Relaxed structures: SnTe2

In SnTe2, every Sn atom was replaced by Zr or Hf. Each began in the structure of SnTe2, and the atoms and the lattice relaxed within its symmetry.

SnTe2 (P-3m1), relaxed in WC (Quantum ESPRESSO):
{"group": "P-3m1", "cell": {"a": 4.29, "c": 5.668}, "sites": [["Sn", "1a", 0, 0, 0], ["Te", "2d", "1/3", "2/3", 0.3089]]}

SnTe2 (P-3m1), relaxed in optB88-vdW (CP2K):
{"group": "P-3m1", "cell": {"a": 4.452, "c": 5.822}, "sites": [["Sn", "1a", 0, 0, 0], ["Te", "2d", "1/3", "2/3", 0.3047]]}

ZrTe2 (P-3m1), relaxed in PBEsol (VASP):
{"group": "P-3m1", "cell": {"a": 3.872, "c": 6.584}, "sites": [["Te", "2d", "1/3", "2/3", 0.2761], ["Zr", "1a", 0, 0, 0]]}

ZrTe2 (P-3m1), relaxed in r2SCAN (VASP):
{"group": "P-3m1", "cell": {"a": 4.017, "c": 6.966}, "sites": [["Te", "2d", "1/3", "2/3", 0.2534], ["Zr", "1a", 0, 0, 0]]}

ZrTe2 (P-3m1), relaxed in optB88-vdW (CP2K):
{"group": "P-3m1", "cell": {"a": 4.013, "c": 6.852}, "sites": [["Te", "2d", "1/3", "2/3", 0.2608], ["Zr", "1a", 0, 0, 0]]}

HfTe2 (P-3m1), relaxed in PBEsol (VASP):
{"group": "P-3m1", "cell": {"a": 3.871, "c": 6.614}, "sites": [["Hf", "1a", 0, 0, 0], ["Te", "2d", "1/3", "2/3", 0.2697]]}

HfTe2 (P-3m1), relaxed in WC (Quantum ESPRESSO):
{"group": "P-3m1", "cell": {"a": 3.889, "c": 6.6}, "sites": [["Hf", "1a", 0, 0, 0], ["Te", "2d", "1/3", "2/3", 0.2704]]}

HfTe2 (P-3m1), relaxed in r2SCAN (VASP):
{"group": "P-3m1", "cell": {"a": 4.0, "c": 7.001}, "sites": [["Hf", "1a", 0, 0, 0], ["Te", "2d", "1/3", "2/3", 0.2479]]}

HfTe2 (P-3m1), relaxed in optB88-vdW (CP2K):
{"group": "P-3m1", "cell": {"a": 4.003, "c": 6.847}, "sites": [["Hf", "1a", 0, 0, 0], ["Te", "2d", "1/3", "2/3", 0.2573]]}
